Relaxed structures: La8SbP3Te4

In La8SbP3Te4, one P atom in 6 was replaced by As or Se. All runs used one cell of 32 atoms, in which the atoms and the lattice relaxed.

As substituting for P in La8SbP3Te4 (R-3m), 1 in 6, relaxed in r2SCAN:
{"group": "C2/m", "cell": {"a": 15.438, "b": 8.907, "c": 15.785, "beta": 109.0}, "sites": [["As", "2c", 0, 0, 0.5], ["La", "4i", 0.1306, 0.5, 0.8926], ["La", "4i", 0.1324, 0, 0.3907], ["La", "4i", 0.1361, 0.5, 0.3881], ["La", "4i", 0.1365, 0, 0.8885], ["La", "8j", 0.1237, 0.2609, 0.1113], ["La", "8j", 0.1259, 0.2433, 0.6134], ["P", "2b", 0, 0.5, 0], ["P", "4e", 0.25, 0.25, 0], ["P", "4f", 0.25, 0.25, 0.5], ["Sb", "2a", 0, 0, 0], ["Sb", "2d", 0, 0.5, 0.5], ["Te", "4i", 0.2493, 0, 0.2482], ["Te", "4i", 0.2499, 0.5, 0.25], ["Te", "8j", 0.0001, 0.25, 0.7501]]}

As substituting for P in La8SbP3Te4 (R-3m), 1 in 6, relaxed in PBEsol:
{"group": "C2/m", "cell": {"a": 15.202, "b": 8.768, "c": 15.537, "beta": 109.0}, "sites": [["As", "2c", 0, 0, 0.5], ["La", "4i", 0.1303, 0.5, 0.8919], ["La", "4i", 0.1323, 0, 0.39], ["La", "4i", 0.1358, 0.5, 0.3874], ["La", "4i", 0.136, 0, 0.8877], ["La", "8j", 0.1239, 0.2607, 0.1121], ["La", "8j", 0.1262, 0.2436, 0.6143], ["P", "2b", 0, 0.5, 0], ["P", "4e", 0.25, 0.25, 0], ["P", "4f", 0.25, 0.25, 0.5], ["Sb", "2a", 0, 0, 0], ["Sb", "2d", 0, 0.5, 0.5], ["Te", "4i", 0.2492, 0, 0.2479], ["Te", "4i", 0.2499, 0.5, 0.25], ["Te", "8j", 0.0001, 0.25, 0.7501]]}

Se substituting for P in La8SbP3Te4 (R-3m), 1 in 6, relaxed in r2SCAN:
{"group": "C2/m", "cell": {"a": 15.438, "b": 8.889, "c": 15.777, "beta": 108.94}, "sites": [["La", "4i", 0.1304, 0.5, 0.8925], ["La", "4i", 0.1355, 0, 0.3911], ["La", "4i", 0.1365, 0, 0.8887], ["La", "4i", 0.1366, 0.5, 0.3886], ["La", "8j", 0.1235, 0.2611, 0.1114], ["La", "8j", 0.128, 0.2464, 0.6135], ["P", "2b", 0, 0.5, 0], ["P", "4e", 0.25, 0.25, 0], ["P", "4f", 0.25, 0.25, 0.5], ["Sb", "2a", 0, 0, 0], ["Sb", "2d", 0, 0.5, 0.5], ["Se", "2c", 0, 0, 0.5], ["Te", "4i", 0.2491, 0, 0.248], ["Te", "4i", 0.2497, 0, 0.7498], ["Te", "8j", 0.0002, 0.2492, 0.7492]]}

Se substituting for P in La8SbP3Te4 (R-3m), 1 in 6, relaxed in PBEsol:
{"group": "C2/m", "cell": {"a": 15.196, "b": 8.749, "c": 15.534, "beta": 108.93}, "sites": [["La", "4i", 0.1302, 0.5, 0.8919], ["La", "4i", 0.1346, 0, 0.3904], ["La", "4i", 0.1362, 0, 0.8879], ["La", "4i", 0.1362, 0.5, 0.3877], ["La", "8j", 0.1237, 0.2609, 0.1121], ["La", "8j", 0.1278, 0.2457, 0.6143], ["P", "2b", 0, 0.5, 0], ["P", "4e", 0.25, 0.25, 0], ["P", "4f", 0.25, 0.25, 0.5], ["Sb", "2a", 0, 0, 0], ["Sb", "2d", 0, 0.5, 0.5], ["Se", "2c", 0, 0, 0.5], ["Te", "4i", 0.2491, 0, 0.248], ["Te", "4i", 0.2498, 0, 0.7499], ["Te", "8j", 0.0001, 0.2493, 0.7493]]}
